Relaxed structures: InGaAl2Sb4

The Al and Ga atoms of InGaAl2Sb4 were arranged in different patterns on the sites that they share. All patterns used one cell of 16 atoms with 6 of these sites, and the atoms and the lattice relaxed.

InGaAl2Sb4 (P1), Cm order with 46% unlike pairs, relaxed in r2SCAN (VASP):
16
Lattice="-7.3279 2.2136 -0.0066 -0.0005 8.8525 0.0002 1.3366 -4.4265 -7.5669" pbc="T T T"
Sb -5.456 0.001 -6.176
Sb -5.456 4.427 -6.176
In -2.672 0 -5.686
In -2.672 4.427 -5.686
Sb -1.943 2.213 -4.143
Sb -1.943 6.639 -4.143
Al -6.631 4.427 -3.752
Al -6.631 8.854 -3.752
Sb -5.954 2.214 -2.362
Sb -5.954 6.64 -2.362
Ga -3.328 2.211 -1.895
Ga -3.328 6.638 -1.895
Sb -2.636 4.425 -0.573
Sb -2.636 8.851 -0.573
Al -0.013 0.001 -0.035
Al -0.013 4.427 -0.035

InGaAl2Sb4 (P1), P1 order with 54% unlike pairs, relaxed in r2SCAN (VASP):
16
Lattice="-7.3404 2.215 -0.0066 -0.0011 8.8563 0.0003 1.3392 -4.4286 -7.5561" pbc="T T T"
Sb -5.457 0.007 -6.171
Sb -5.458 4.421 -6.163
In -2.674 0.004 -5.678
In -2.677 4.425 -5.675
Sb -1.931 2.214 -4.144
Sb -1.947 6.643 -4.144
Ga -6.646 4.427 -3.751
Al -6.651 8.86 -3.754
Sb -5.973 2.221 -2.363
Sb -5.981 6.637 -2.358
Al -3.329 2.217 -1.891
Al -3.337 6.638 -1.887
Sb -2.629 4.428 -0.562
Sb -2.641 8.856 -0.567
Al -0.019 0.001 -0.032
Ga -0.019 4.427 -0.031

InGaAl2Sb4 (P1), Cm order with 54% unlike pairs, relaxed in r2SCAN (VASP):
16
Lattice="-7.342 2.214 -0.0056 -0.0005 8.8543 0.0004 1.3402 -4.4275 -7.5563" pbc="T T T"
Sb -5.457 -0.002 -6.176
Sb -5.457 4.425 -6.176
In -2.677 0.001 -5.679
In -2.678 4.429 -5.679
Sb -1.945 2.215 -4.142
Sb -1.946 6.642 -4.142
Al -6.651 4.428 -3.752
Al -6.651 8.855 -3.752
Sb -5.977 2.214 -2.355
Sb -5.977 6.641 -2.354
Al -3.332 2.214 -1.883
Al -3.332 6.641 -1.883
Sb -2.628 4.428 -0.561
Sb -2.628 8.855 -0.561
Ga -0.017 -0.003 -0.035
Ga -0.018 4.425 -0.035

InGaAl2Sb4 (P1), P1 order with 50% unlike pairs, relaxed in r2SCAN (VASP):
16
Lattice="-7.3335 2.2147 -0.0068 -0.0009 8.8556 0.0003 1.3376 -4.4282 -7.5615" pbc="T T T"
Sb -5.449 0.001 -6.171
Sb -5.463 4.429 -6.162
In -2.668 -0.001 -5.682
In -2.676 4.43 -5.68
Sb -1.937 2.214 -4.144
Sb -1.938 6.643 -4.145
Al -6.636 8.856 -3.756
Ga -6.643 4.428 -3.746
Sb -5.96 2.219 -2.365
Sb -5.971 6.638 -2.363
Ga -3.33 2.215 -1.899
Al -3.333 6.638 -1.894
Sb -2.635 4.419 -0.571
Sb -2.64 8.863 -0.572
Al -0.016 0.005 -0.031
Al -0.018 4.425 -0.029

InGaAl2Sb4 (P1), P1 order with 50% unlike pairs, relaxed in PBEsol (VASP):
16
Lattice="-7.3038 2.208 -0.005 -0.0008 8.8295 0.0007 1.3339 -4.4155 -7.5346" pbc="T T T"
Sb -5.423 0 -6.146
Sb -5.439 4.415 -6.133
In -2.655 -0.002 -5.66
In -2.663 4.416 -5.66
Sb -1.93 2.207 -4.132
Sb -1.931 6.622 -4.133
Ga -6.617 4.413 -3.73
Al -6.606 8.83 -3.74
Sb -5.935 2.215 -2.356
Sb -5.95 6.614 -2.355
Ga -3.316 2.212 -1.892
Al -3.321 6.619 -1.883
Sb -2.625 4.404 -0.565
Sb -2.632 8.842 -0.569
Al -0.013 0.003 -0.031
Al -0.014 4.412 -0.027
